Relaxed structures: CoB

Hydrostatic pressure was applied to CoB. The atoms and the lattice relaxed at each pressure.

CoB (Pnma), at 20 GPa, relaxed in r2SCAN (VASP):
{"group": "Pnma", "cell": {"a": 5.002, "b": 2.994, "c": 3.828}, "sites": [["B", "4c", 0.033, 0.25, 0.6267], ["Co", "4c", 0.1765, 0.25, 0.1281]]}

CoB (Pnma), at 20 GPa, relaxed in LDA (CP2K):
{"group": "Pnma", "cell": {"a": 4.941, "b": 2.974, "c": 3.795}, "sites": [["B", "4c", 0.0332, 0.25, 0.6272], ["Co", "4c", 0.1762, 0.25, 0.1283]]}
